Relaxed structures: CdHg3TeSe3

In CdHg3TeSe3, every Cd atom was replaced by Mg, Zn or Pb. Each began in the structure of CdHg3TeSe3, and the atoms and the lattice relaxed within its symmetry.

MgHg3TeSe3 (Cm), relaxed in PBEsol (our DFT code):
{"group": "Cm", "cell": {"a": 8.74, "b": 8.754, "c": 7.563, "beta": 125.22}, "sites": [["Hg", "2a", 0.4908, 0.5, 0.9964], ["Hg", "4b", 0.4908, 0.2427, 0.492], ["Mg", "2a", 0.03, 0.5, 0.0215], ["Se", "2a", 0.1201, 0.5, 0.7519], ["Se", "4b", 0.1195, 0.2518, 0.245], ["Te", "2a", 0.1385, 0, 0.7563]]}

MgHg3TeSe3 (Cm), relaxed in LDA (CP2K):
{"group": "Cm", "cell": {"a": 8.688, "b": 8.697, "c": 7.515, "beta": 125.21}, "sites": [["Hg", "2a", 0.0076, 0, 0.0009], ["Hg", "4b", 0.0108, 0.2582, 0.5088], ["Mg", "2a", 0.4691, 0, 0.98], ["Se", "2a", 0.3779, 0, 0.2491], ["Se", "4b", 0.381, 0.2485, 0.7541], ["Te", "2a", 0.3618, 0.5, 0.2443]]}

ZnHg3TeSe3 (Cm), relaxed in PBEsol (our DFT code):
{"group": "Cm", "cell": {"a": 8.655, "b": 8.615, "c": 7.443, "beta": 125.12}, "sites": [["Hg", "2a", 0.0092, 0, 0.0027], ["Hg", "4b", 0.0087, 0.2581, 0.5086], ["Se", "2a", 0.3825, 0, 0.2363], ["Se", "4b", 0.3821, 0.2372, 0.7619], ["Te", "2a", 0.3496, 0.5, 0.2363], ["Zn", "2a", 0.4772, 0, 0.9836]]}

ZnHg3TeSe3 (Cm), relaxed in LDA (CP2K):
{"group": "Cm", "cell": {"a": 8.592, "b": 8.549, "c": 7.386, "beta": 125.12}, "sites": [["Hg", "2a", 0.0083, 0, 0.9996], ["Hg", "4b", 0.0085, 0.2594, 0.5093], ["Se", "2a", 0.3821, 0, 0.2358], ["Se", "4b", 0.3819, 0.2367, 0.7621], ["Te", "2a", 0.3501, 0.5, 0.2367], ["Zn", "2a", 0.4786, 0, 0.9852]]}

PbHg3TeSe3 (Cm), relaxed in PBEsol (our DFT code):
{"group": "Cm", "cell": {"a": 8.338, "b": 8.955, "c": 7.256, "beta": 118.8}, "sites": [["Hg", "2a", 0.0406, 0, 0.9862], ["Hg", "4b", 0.4386, 0.2529, 0.4915], ["Pb", "2a", 0.0698, 0.5, 0.9276], ["Se", "2a", 0.4341, 0.5, 0.2996], ["Se", "4b", 0.3338, 0.2667, 0.7771], ["Te", "2a", 0.4106, 0, 0.2495]]}

PbHg3TeSe3 (Cm), relaxed in LDA (CP2K):
{"group": "Cm", "cell": {"a": 8.373, "b": 8.976, "c": 7.222, "beta": 119.56}, "sites": [["Hg", "2a", 0.0256, 0, 0.9893], ["Hg", "4b", 0.4588, 0.2516, 0.4984], ["Pb", "2a", 0.0562, 0.5, 0.9392], ["Se", "2a", 0.427, 0.5, 0.2966], ["Se", "4b", 0.3362, 0.2653, 0.7673], ["Te", "2a", 0.4012, 0, 0.2435]]}

PbHg3TeSe3 (Cm), held on the lattice of CdHg3TeSe3, relaxed in r2SCAN (our DFT code):
{"group": "Cm", "cell": {"a": 8.872, "b": 8.868, "c": 7.672, "beta": 125.24}, "sites": [["Hg", "2a", 0.4167, 0.5, 0.9774], ["Hg", "4b", 0.0922, 0.2669, 0.474], ["Pb", "2a", 0.2672, 0, 0.8734], ["Se", "2a", 0.3785, 0, 0.3063], ["Se", "4b", 0.4388, 0.2531, 0.7969], ["Te", "2a", 0.3756, 0.5, 0.3011]]}

PbHg3TeSe3 (Cm), held on the lattice of CdHg3TeSe3, relaxed in PBEsol (our DFT code):
{"group": "Cm", "cell": {"a": 8.794, "b": 8.792, "c": 7.607, "beta": 125.26}, "sites": [["Hg", "2a", 0.4305, 0.5, 0.9868], ["Hg", "4b", 0.0876, 0.2666, 0.4789], ["Pb", "2a", 0.2687, 0, 0.8697], ["Se", "2a", 0.3731, 0, 0.3033], ["Se", "4b", 0.4406, 0.2542, 0.7921], ["Te", "2a", 0.3712, 0.5, 0.2983]]}

PbHg3TeSe3 (Cm), held on the lattice of CdHg3TeSe3, relaxed in LDA (CP2K):
{"group": "Cm", "cell": {"a": 8.728, "b": 8.728, "c": 7.552, "beta": 125.26}, "sites": [["Hg", "2a", 0.4394, 0.5, 0.9877], ["Hg", "4b", 0.0823, 0.2617, 0.4833], ["Pb", "2a", 0.2814, 0, 0.8786], ["Se", "2a", 0.3723, 0, 0.302], ["Se", "4b", 0.4412, 0.2514, 0.7895], ["Te", "2a", 0.3599, 0.5, 0.286]]}
